Cubic OsPdBi from first principles

This crystal was derived from RuPdAs (F-43m) by replacing Ru by Os, then replacing As by Bi.

r2SCAN: meta-GGA DFT (our DFT code), gave the structure
HSE06: hybrid DFT (our DFT code), relaxed for itself
r2SCAN+SOC: meta-GGA DFT (our DFT code), relaxed for itself
PBEsol+SOC: plane-wave DFT (our DFT code), relaxed for itself

Computing times, on virtual CPUs of a shared Intel Xeon server
Method | k-points | One run
r2SCAN (our DFT code) | 12×12×12 | 1.7 min on 1 CPU
r2SCAN (VASP) | 12×12×12 | not given
PBEsol+SOC (our DFT code) | 12×12×12 | 2 min on 1 CPU
r2SCAN-L (VASP) | 12×12×12 | not given
r2SCAN+SOC (our DFT code) | 12×12×12 | 3.5 min on 1 CPU
HSE06 (our DFT code) | 10×10×10 | 2.9 min on 6 CPUs
RPA@r2SCAN (VASP) | n/a | not given
PBEsol+DMFT (w2dynamics) | 16×16×16 | not given
One run is the wall time to compute the 3-atom cell from scratch, at fixed geometry with those k-points, plus any analysis of its bands, orbitals and charges, which differs between methods. The RPA's time for a cell covers about twenty starts of its program, on the primitive cell and several k-meshes, which count as one run. DMFT's k-points and times are for primitive cells, which can have fewer atoms, and one run covers its bands and all the iterations of its loop.

The Fermi velocity is from interpolated bands, which at times puts it 10 to 20% too low. HSE06 tends to make a metal's bands too wide and its moments too large, so a GGA is often nearer to measurement. The density of states is a broadened average over interpolated bands, and can be 20% or more from the value at the Fermi level itself.

Property | r2SCAN | HSE06 | r2SCAN+SOC | PBEsol+SOC
Formation energy (eV/atom) | 0.818 | 0.737 | 0.881 | 0.903
Volume per atom (Å³) | 20.22 | 19.87 | 20.28 | 19.94
Bulk modulus (GPa) | n/a | 156 | n/a | 149
Density of states at E_F (states/eV per atom) | 0.57 | 0.44 | 0.61 | 0.62
Shear modulus (GPa) | n/a | 36 | n/a | 25
Debye temperature from elasticity (K) | n/a | 199 | n/a | 165
Highest phonon at Γ (cm⁻¹) | 176 | 181 | n/a | 178
Mean Fermi velocity (10⁵ m/s) | 5.9 | 7.4 | 5.0 | 4.9

It has no band gap in r2SCAN, and the states at the Fermi level are mainly Os d. It has none in HSE06 either. Dynamical mean-field theory (PBEsol+DMFT in w2dynamics; U = 5.1 eV and J = 0.7 eV on Pd d) describes the paramagnet at 600 K. Such results depend on U and J. The paramagnet is a Fermi liquid. It has a mass enhancement of 1.0 and no large unscreened d moment.

At 0 K, r2SCAN finds no imaginary vibration at the zone centre. In r2SCAN it is unstable against its elements. The RPA's numerical error is about 5 meV per atom in a crystal with a clear gap and 15 in one without, or at times three times that, so it doesn't resolve smaller differences. In RPA@r2SCAN (VASP), at the r2SCAN geometry, this crystal's formation energy from the elements is 0.794 eV/atom.

data_OsPdBi
_symmetry_space_group_name_H-M 'F-43m'
_symmetry_Int_Tables_number 216
_cell_length_a 6.237
_cell_length_b 6.237
_cell_length_c 6.237
_cell_angle_alpha 90
_cell_angle_beta 90
_cell_angle_gamma 90
loop_
_atom_site_label
_atom_site_fract_x
_atom_site_fract_y
_atom_site_fract_z
Bi1 0.25 0.25 0.25
Os1 0 0 0
Pd1 0 0 0.5